Crystal record: Ti4PAsBi2 (P2/m)

Ti4PAsBi2 was built from Sc4PAsBi2 (P2/m) by replacing Sc by Ti.

We optimised the atoms and lattice with plane-wave r2SCAN, keeping the symmetry. For comparison we relaxed it with the hybrid HSE06, PBEsol and the machine-learned potential PET-OMat-S.

Computing times, on virtual CPUs of a shared AMD EPYC server
Method | k-points | One run
r2SCAN | 6×10×6 | 1.7 min on 1 CPU
PBEsol | 6×10×6 | 67 s on 1 CPU
r2SCAN+SOC | 6×10×6 | 2.2 min on 2 CPUs
HSE06 | 5×8×5 | 68 s on 4 CPUs
PET-OMat-S | n/a | under 1 s on 1 CPU
One run is the wall time to compute the 8-atom cell from scratch, at fixed geometry with those k-points, plus any analysis of its bands, orbitals and charges, which differs between methods.

The formation energy's elemental references include orthorhombic P. HSE06 tends to make a metal's bands too wide and its moments too large, so a GGA is often nearer to measurement. The density of states is a broadened average over interpolated bands, and can be 20% or more from the value at the Fermi level itself.

data_Ti4PAsBi2
_symmetry_space_group_name_H-M 'P2/m'
_symmetry_Int_Tables_number 10
_cell_length_a 6.498
_cell_length_b 3.708
_cell_length_c 6.867
_cell_angle_alpha 90
_cell_angle_beta 108.26
_cell_angle_gamma 90
loop_
_atom_site_label
_atom_site_fract_x
_atom_site_fract_y
_atom_site_fract_z
P1 0.5 0 0.5
Ti1 0.2486 0 0.6922
Ti2 0.284 0.5 0.3116
As1 0 0.5 0.5
Bi1 0 0 0
Bi2 0.5 0.5 0

Property | Method and value
Formation energy (eV/atom) | r2SCAN gives −0.686, HSE06 gives −0.661, PBEsol gives −0.661, PET-OMat-S gives −0.581
Volume per atom (Å³) | r2SCAN gives 19.64, HSE06 gives 19.25, PBEsol gives 19.08, PET-OMat-S gives 19.83
Bulk modulus (GPa) | PBEsol gives 103, PET-OMat-S gives 91
Density of states at E_F (states/eV per atom) | r2SCAN gives 0.61, HSE06 gives 0.44, PBEsol gives 0.65
Shear modulus (GPa) | PBEsol gives 50, PET-OMat-S gives 39
Debye temperature from elasticity (K) | PBEsol gives 315, PET-OMat-S gives 281
Highest phonon at Γ (cm⁻¹) | r2SCAN gives 429, PBEsol gives 443, PET-OMat-S gives 414

It has no band gap in r2SCAN, and the states at the Fermi level are mainly Ti d. It has none in HSE06 either.

At 0 K, r2SCAN finds no imaginary vibration at the zone centre.